Relaxed structures: FeCo6Ni2

Films of FeCo6Ni2 were cut with (001), (010) or (110) faces. Each has the bulk's composition, and bare surfaces. Indices refer to the conventional cell of the ordered crystal (Immm). The in-plane lattice was held at the bulk's, and all atoms relaxed.

FeCo6Ni2 (Immm), spin-polarized, relaxed in PBEsol:
{"group": "Immm", "cell": {"a": 2.45, "b": 7.353, "c": 10.482}, "sites": [["Co", "4g", 0, 0.3319, 0], ["Co", "8l", 0, 0.3327, 0.3326], ["Fe", "2a", 0, 0, 0], ["Ni", "4i", 0, 0, 0.333]]}

The (001) surface of FeCo6Ni2 (Immm), 10.5 Å film, spin-polarized, relaxed in r2SCAN:
18
Lattice="2.4512 0 0 0 7.3352 0 0 0 21.7509" pbc="T T F"
Co 0 2.434 6.37
Co 0 4.901 6.37
Ni 0 0 6.468
Fe 1.226 3.668 8.141
Co 1.226 1.242 8.177
Co 1.226 6.094 8.177
Ni 0 0 9.959
Co 0 2.451 10.017
Co 0 4.885 10.017
Co 1.226 1.217 11.734
Co 1.226 6.118 11.734
Ni 1.226 3.668 11.792
Fe 0 0 13.61
Co 0 2.426 13.574
Co 0 4.909 13.574
Ni 1.226 3.668 15.283
Co 1.226 1.233 15.381
Co 1.226 6.102 15.381

The (001) surface of FeCo6Ni2 (Immm), 10.5 Å film, spin-polarized, relaxed in PBEsol:
18
Lattice="2.4501 0 0 0 7.3534 0 0 0 21.7509" pbc="T T F"
Ni 0 0 6.583
Co 0 2.451 6.551
Co 0 4.903 6.551
Co 1.225 1.246 8.233
Fe 1.225 3.677 8.243
Co 1.225 6.107 8.233
Ni 0 0 10.006
Co 0 2.448 10.019
Co 0 4.905 10.019
Co 1.225 1.229 11.731
Ni 1.225 3.677 11.745
Co 1.225 6.125 11.731
Fe 0 0 13.508
Co 0 2.431 13.518
Co 0 4.923 13.518
Co 1.225 1.226 15.2
Ni 1.225 3.677 15.167
Co 1.225 6.127 15.2

The (010) surface of FeCo6Ni2 (Immm), 11.0 Å film, spin-polarized, relaxed in r2SCAN:
27
Lattice="10.8632 0 0 0 2.4512 0 0 0 22.8251" pbc="T T F"
Co 3.588 0 6.649
Co 7.275 0 6.649
Co 0 0 6.668
Ni 1.785 1.226 7.699
Fe 5.432 1.226 7.674
Ni 9.079 1.226 7.699
Co 0 0 9.023
Co 3.577 0 8.958
Co 7.287 0 8.958
Co 5.432 1.226 10.149
Co 1.868 1.226 10.202
Co 8.995 1.226 10.202
Fe 0 0 11.413
Ni 3.652 0 11.413
Ni 7.211 0 11.413
Co 1.868 1.226 12.624
Co 8.995 1.226 12.624
Co 5.432 1.226 12.676
Co 0 0 13.802
Co 3.577 0 13.868
Co 7.287 0 13.868
Ni 1.785 1.226 15.126
Ni 9.079 1.226 15.126
Fe 5.432 1.226 15.151
Co 0 0 16.157
Co 3.588 0 16.176
Co 7.275 0 16.176

The (010) surface of FeCo6Ni2 (Immm), 11.0 Å film, spin-polarized, relaxed in PBEsol:
27
Lattice="10.4819 0 0 0 2.4501 0 0 0 22.8251" pbc="T T F"
Co 0 0 6.641
Co 3.488 0 6.619
Co 6.994 0 6.619
Ni 1.744 1.225 7.68
Fe 5.241 1.225 7.667
Ni 8.738 1.225 7.68
Co 0 0 8.982
Co 3.492 0 8.959
Co 6.99 0 8.959
Co 1.75 1.225 10.186
Co 5.241 1.225 10.169
Co 8.731 1.225 10.186
Fe 0 0 11.413
Ni 3.499 0 11.413
Ni 6.983 0 11.413
Co 1.75 1.225 12.639
Co 8.731 1.225 12.639
Co 5.241 1.225 12.657
Co 0 0 13.843
Co 3.492 0 13.866
Co 6.99 0 13.866
Ni 1.744 1.225 15.145
Ni 8.738 1.225 15.145
Fe 5.241 1.225 15.158
Co 0 0 16.184
Co 3.488 0 16.206
Co 6.994 0 16.206

The (110) surface of FeCo6Ni2 (Immm), 9.3 Å film, spin-polarized, relaxed in r2SCAN:
36
Lattice="6.6665 -0.1198 0 -2.0686 6.3385 0 0 0 21.5197" pbc="T T F"
Co 2.681 3.627 6.643
Co 5.641 1.543 6.664
Co -0.178 5.846 6.664
Fe 4.093 5.536 7.178
Ni 3.262 1.357 7.316
Ni 0.341 3.516 7.316
Co 0.88 1.19 8.018
Co 4.647 3.263 7.98
Co 1.757 5.399 7.98
Co 5.126 0.958 8.816
Co 2.244 3.034 8.818
Co -0.586 5.182 8.816
Ni 2.804 0.755 9.617
Ni -0.1 2.902 9.617
Fe 3.668 4.961 9.562
Co 0.435 0.588 10.379
Co 4.233 2.633 10.362
Co 1.276 4.819 10.362
Co 1.866 2.524 11.141
Co 4.734 0.359 11.158
Co -1.044 4.631 11.158
Ni 2.4 0.21 11.903
Ni -0.503 2.356 11.903
Fe 3.231 4.37 11.957
Co 0.057 0.077 12.701
Co 3.841 2.034 12.704
Co 0.819 4.269 12.704
Co 1.421 1.922 13.502
Co 5.142 3.931 13.54
Co 2.251 6.068 13.54
Ni 5.705 1.635 14.203
Ni -0.109 5.934 14.203
Fe 2.806 3.795 14.342
Co 3.326 1.449 14.855
Co 0.41 3.605 14.855
Co 4.217 5.704 14.877

The (110) surface of FeCo6Ni2 (Immm), 9.3 Å film, spin-polarized, relaxed in PBEsol:
36
Lattice="6.5182 0.0004 0 -1.9102 6.232 0 0 0 21.5197" pbc="T T F"
Co 2.76 3.733 6.644
Co 5.595 1.677 6.66
Co -0.037 5.84 6.66
Fe 4.145 5.606 7.18
Ni 3.267 1.449 7.308
Ni 0.428 3.548 7.308
Co 0.923 1.248 8.026
Co 4.624 3.353 8.004
Co 1.85 5.404 8.004
Co 5.102 1.05 8.825
Co 2.292 3.099 8.817
Co -0.492 5.186 8.825
Ni 2.791 0.828 9.617
Ni -0.027 2.911 9.617
Fe 3.693 4.995 9.574
Co 0.458 0.62 10.358
Co 4.17 2.708 10.362
Co 1.367 4.781 10.362
Co 4.654 0.411 11.158
Co 1.848 2.499 11.162
Co -0.971 4.57 11.158
Ni 2.333 0.208 11.903
Ni -0.485 2.291 11.903
Fe 3.22 4.356 11.945
Co 0.014 0.019 12.702
Co 3.722 2.069 12.695
Co 0.887 4.165 12.695
Co 1.383 1.871 13.493
Co 5.064 3.947 13.515
Co 2.289 5.998 13.515
Ni 5.557 1.67 14.212
Ni -0.033 5.803 14.212
Fe 2.769 3.745 14.34
Co 3.229 1.442 14.86
Co 0.432 3.51 14.86
Co 4.154 5.618 14.875
